Relaxed structures: In2AlB2N5

In In2AlB2N5, every Al atom was replaced by Sc or Ga. Each began in the structure of In2AlB2N5, and the atoms and the lattice relaxed within its symmetry.

In2AlB2N5 (Cm), unstable to distortion according to a learned potential, relaxed in PBEsol (VASP):
{"group": "Cm", "cell": {"a": 9.7, "b": 2.981, "c": 7.683, "beta": 116.26}, "sites": [["Al", "2a", 0.2775, 0.5, 0.1592], ["B", "2a", 0.2168, 0, 0.8326], ["B", "2a", 0.4921, 0.5, 0.0007], ["In", "2a", 0.0918, 0.5, 0.3988], ["In", "2a", 0.4125, 0, 0.6326], ["N", "2a", 0.1525, 0.5, 0.7128], ["N", "2a", 0.1644, 0, 0.0104], ["N", "2a", 0.3166, 0.5, 0.4184], ["N", "2a", 0.397, 0, 0.8951], ["N", "2a", 0.4787, 0.5, 0.1893]]}

In2ScB2N5 (Cm), unstable to distortion according to a learned potential, relaxed in PBEsol (VASP):
{"group": "Cm", "cell": {"a": 9.792, "b": 3.055, "c": 7.768, "beta": 114.71}, "sites": [["B", "2a", 0.2075, 0, 0.8242], ["B", "2a", 0.4905, 0.5, 0.0003], ["In", "2a", 0.0998, 0.5, 0.4043], ["In", "2a", 0.4158, 0, 0.645], ["N", "2a", 0.0006, 0, 0.1994], ["N", "2a", 0.1438, 0, 0.9815], ["N", "2a", 0.149, 0.5, 0.7047], ["N", "2a", 0.329, 0.5, 0.4372], ["N", "2a", 0.3863, 0, 0.8992], ["Sc", "2a", 0.2778, 0.5, 0.1542]]}

In2GaB2N5 (Cm), unstable to distortion according to a learned potential, relaxed in r2SCAN (VASP):
{"group": "Cm", "cell": {"a": 9.75, "b": 3.017, "c": 7.725, "beta": 115.91}, "sites": [["B", "2a", 0.2164, 0, 0.8309], ["B", "2a", 0.4911, 0.5, 0.0013], ["Ga", "2a", 0.2771, 0.5, 0.1591], ["In", "2a", 0.0928, 0.5, 0.399], ["In", "2a", 0.4136, 0, 0.6346], ["N", "2a", 0.1515, 0.5, 0.7102], ["N", "2a", 0.1606, 0, 0.004], ["N", "2a", 0.3182, 0.5, 0.4246], ["N", "2a", 0.3949, 0, 0.8946], ["N", "2a", 0.4838, 0.5, 0.1918]]}

In2GaB2N5 (Cm), unstable to distortion according to a learned potential, relaxed in PBEsol (VASP):
{"group": "Cm", "cell": {"a": 9.718, "b": 2.996, "c": 7.712, "beta": 115.87}, "sites": [["B", "2a", 0.2158, 0, 0.8306], ["B", "2a", 0.491, 0.5, 0.9998], ["Ga", "2a", 0.2771, 0.5, 0.159], ["In", "2a", 0.0927, 0.5, 0.3999], ["In", "2a", 0.4135, 0, 0.6347], ["N", "2a", 0.1525, 0.5, 0.7119], ["N", "2a", 0.16, 0, 0.003], ["N", "2a", 0.3182, 0.5, 0.4242], ["N", "2a", 0.3957, 0, 0.8956], ["N", "2a", 0.4836, 0.5, 0.1914]]}

In2ScB2N5 (Cm), held on the lattice of In2AlB2N5, relaxed in r2SCAN (VASP):
{"group": "Cm", "cell": {"a": 9.728, "b": 2.998, "c": 7.689, "beta": 116.33}, "sites": [["B", "2a", 0.2072, 0, 0.8218], ["B", "2a", 0.4877, 0.5, 0.9994], ["In", "2a", 0.1012, 0.5, 0.4063], ["In", "2a", 0.4186, 0, 0.6495], ["N", "2a", 0.0014, 0, 0.2001], ["N", "2a", 0.1404, 0, 0.9773], ["N", "2a", 0.1501, 0.5, 0.7036], ["N", "2a", 0.3304, 0.5, 0.4384], ["N", "2a", 0.386, 0, 0.8999], ["Sc", "2a", 0.277, 0.5, 0.1538]]}

In2ScB2N5 (Cm), held on the lattice of In2AlB2N5, relaxed in PBEsol (VASP):
{"group": "Cm", "cell": {"a": 9.7, "b": 2.981, "c": 7.683, "beta": 116.26}, "sites": [["B", "2a", 0.2072, 0, 0.8218], ["B", "2a", 0.4872, 0.5, 0.998], ["In", "2a", 0.1006, 0.5, 0.4065], ["In", "2a", 0.4185, 0, 0.6495], ["N", "2a", 0.0004, 0, 0.1993], ["N", "2a", 0.1408, 0, 0.9772], ["N", "2a", 0.1509, 0.5, 0.7048], ["N", "2a", 0.3305, 0.5, 0.4379], ["N", "2a", 0.3871, 0, 0.9006], ["Sc", "2a", 0.2768, 0.5, 0.1546]]}
